Relaxed structures: TiNb3C2N2

A uniaxial stress strained TiNb3C2N2 along [11-20]. Positive strain is tensile. The atoms and the rest of the lattice relaxed, so that the only stress is the imposed one.

TiNb3C2N2 (R3m), +1.5% uniaxial strain along [11-20], relaxed in PBEsol (VASP):
{"group": "Cm", "cell": {"a": 5.348, "b": 3.144, "c": 10.236, "beta": 99.85}, "sites": [["C", "2a", 0.2488, 0, 0.7478], ["C", "2a", 0.2531, 0.5, 0.2565], ["N", "2a", 0.0005, 0, 0.0013], ["N", "2a", 0.4979, 0, 0.4962], ["Nb", "2a", 0.1226, 0.5, 0.8673], ["Nb", "2a", 0.3747, 0.5, 0.6273], ["Nb", "2a", 0.378, 0, 0.1338], ["Ti", "2a", 0.1244, 0, 0.3698]]}

TiNb3C2N2 (R3m), +3% uniaxial strain along [11-20], other dimensions held, relaxed in PBEsol (VASP):
{"group": "Cm", "cell": {"a": 5.365, "b": 3.191, "c": 10.283, "beta": 100.02}, "sites": [["C", "2a", 0.2485, 0, 0.748], ["C", "2a", 0.2537, 0.5, 0.256], ["N", "2a", 0.0005, 0, 0.0012], ["N", "2a", 0.4972, 0, 0.4969], ["Nb", "2a", 0.1234, 0.5, 0.8669], ["Nb", "2a", 0.3732, 0.5, 0.6278], ["Nb", "2a", 0.3775, 0, 0.1339], ["Ti", "2a", 0.1259, 0, 0.3694]]}
